Trigonal HgZn7Te8 from first principles

This crystal was derived from HgZn7S8 (P3m1; itself made from ZnS by substitution) by replacing S by Te.

Method
We optimised the atoms and lattice with plane-wave r2SCAN in our DFT code, keeping the symmetry. We then ran the hybrid HSE06 (VASP) on the result.

Computing times, on virtual CPUs of a shared AMD EPYC server
Method | k-points | One run
r2SCAN (our DFT code) | 6×6×1 | 96 s on 1 CPU
r2SCAN+D4 (VASP) | 6×6×1 | not given
TASK (VASP) | 6×6×1 | not given
HSE06 (VASP) | 4×4×1 | not given
RS-DDH (VASP) | 4×4×1 | not given
One run is the wall time to compute the 16-atom cell from scratch, at fixed geometry with those k-points, plus any analysis of its bands, orbitals and charges, which differs between methods. One run of RS-DDH (VASP) leaves out the run for its permittivity.

Spin-orbit coupling is left out of the properties listed below, though the crystal holds Hg and Te. For the thermal conductivity, force constants were fitted to randomly displaced supercells, with k-meshes of their own, for the phonons' Boltzmann equation with three-phonon, four-phonon and isotope scattering. The crystal is perfect, ordered and at its 0 K volume, and conduction and scattering by electrons are left out. With r2SCAN or PBEsol, half of about 90 measured crystals came within a fifth and nine in ten within a factor of 2, not counting the softest and most anharmonic, for which no value is given. A random alloy can conduct several times less than an ordered one, and tens of times less if its masses differ widely. A learned potential lacks long-range dipole forces, and is typically 10 to 25% from DFT.

Properties
Property | Method and value
Band gap (eV) | r2SCAN gives 0.98, HSE06 gives 1.40
Formation energy (eV/atom) | r2SCAN gives −0.507
Volume per atom (Å³) | r2SCAN gives 29.38
Mean lattice thermal conductivity at 300 K (W/(m K)) | r2SCAN gives 3.35

In r2SCAN the gap is direct; the valence edge is mainly Te p; the conduction edge is mainly Zn s and Te s. The machine-learned potential PET-MAD-S 1.6 disagrees on the mean lattice thermal conductivity at 300 K, giving 4.62 W/(m K). PBEsol+U in the program VASP disagrees on the band gap, giving 0.51 eV.

Stability
At 0 K, r2SCAN finds no imaginary vibration at the zone centre.

Structure
The crystal is trigonal (P3m1). Its primitive cell in extended XYZ format, in Å:
16
Lattice="4.3579 0 0 -2.1789 3.774 0 0 0 28.5851" pbc="T T T"
Te 0 2.516 17.049
Te 0 0 27.606
Te 2.179 1.258 6.031
Te 0 0 10.03
Te 2.179 1.258 24.09
Te 2.179 1.258 13.536
Te 0 0 20.561
Te 0 2.516 2.534
Zn 2.179 1.258 21.434
Zn 2.179 1.258 3.395
Zn 0 2.516 28.472
Zn 0 0 24.961
Zn 2.179 1.258 10.887
Zn 0 2.516 14.403
Zn 0 0 17.916
Hg 0 0 7.226